Orthorhombic LiMnSbO from first principles

LiMnSbO was modelled from LiMnAsO (Pmma) by replacing As by Sb.

Structure relaxed by r2SCAN in the program VASP. Relaxed separately: PBEsol (VASP) and BEEF-vdW (VASP).

Computing times, on virtual CPUs of a shared Intel Xeon server
Method | k-points | One run
r2SCAN (VASP) | 6×5×5 | not given
PBEsol (VASP) | 6×5×5 | not given
BEEF-vdW (VASP) | 6×5×5 | not given
HSE06 (VASP) | 3×3×3 | not given
PBEsol+DMFT (w2dynamics) | 10×6×6 | 5.5 min on 8 CPUs
One run is the wall time to compute the 16-atom cell from scratch, at fixed geometry with those k-points, plus any analysis of its bands, orbitals and charges, which differs between methods. DMFT's k-points and times are for primitive cells, which can have fewer atoms, and one run covers its bands and all the iterations of its loop.

A machine-learned potential finds that this structure, once disturbed, distorts and gains at least 36 meV per atom. r2SCAN tends to overstate a metal's moments. The formation energy's elemental references include antiferromagnetic fcc Mn. Optical values are for the mean permittivity over polarisations, from direct transitions, broadened by 0.1 eV or more, and lack excitons, local fields and phonons. They have a k-mesh of their own (8×8×8), which can leave them a few per cent off. Free electrons have Gaussian fillings of 0.2 eV here, and an assumed damping of 0.1 eV. In tests on known metals, the reflectance of orange or red light was typically 5 points off, but up to 30 in coloured ones such as copper and gold. Where d or f shells are partly filled, semilocal DFT can put their empty levels several eV too low, or make an insulator a metal, and the spectrum is then far off. BEEF-vdW is a GGA with nonlocal correlation for dispersion forces, fitted with surface chemistry in mind. Bulk LiMnSbO was computed with one antiparallel order, which can lower its symmetry. At its relaxed geometry under PBEsol, the parallel order ends about 65 meV per magnetic atom higher, and no other order was tried.

Formation energy (eV/atom): r2SCAN gives −1.242, PBEsol gives −1.040, BEEF-vdW gives −1.078
Volume per atom (Å³): r2SCAN gives 16.57, PBEsol gives 15.81, BEEF-vdW gives 16.77
Reflectance at 589 nm (%): r2SCAN gives 45.4, PBEsol gives 44.9
Refractive index at 589 nm: r2SCAN gives 2.55, PBEsol gives 3.14

It has no band gap in r2SCAN, and the states at the Fermi level are mainly Mn d and Sb p. The machine-learned potential MACE-MPA-0 has no result, as it relaxes the crystal to another structure. Dynamical mean-field theory (PBEsol+DMFT in w2dynamics; U = 6.8 eV and J = 0.76 eV on Mn d; a static U of 8 eV on O p and 2 eV on Sb p) describes the paramagnet at 600 K. Such results depend on U and J, and some true Mott insulators stay metals. The paramagnet is a bad metal, in which d electrons of Mn scatter too strongly to form quasiparticles, so it has no mass enhancement. It has unscreened d moments of up to 3.8 μB.

The crystal is orthorhombic (Pmma). Its 16-atom cell in extended XYZ format, in Å:
16
Lattice="-6.0349 0 0 0 0 -6.7632 0 -6.4965 0" pbc="T T T"
Li -1.509 0 -4.692
Li -4.526 0 -2.071
Li -1.509 -3.248 -4.692
Li -4.526 -3.248 -2.071
O -1.509 -4.872 -5.634
O -4.526 -4.872 -1.129
O -1.509 -1.624 -5.634
O -4.526 -1.624 -1.129
Mn -3.017 -4.872 0
Mn 0 -4.872 0
Mn -3.017 -1.624 0
Mn 0 -1.624 0
Sb -1.509 0 -1.751
Sb -4.526 0 -5.013
Sb -1.509 -3.248 -1.751
Sb -4.526 -3.248 -5.013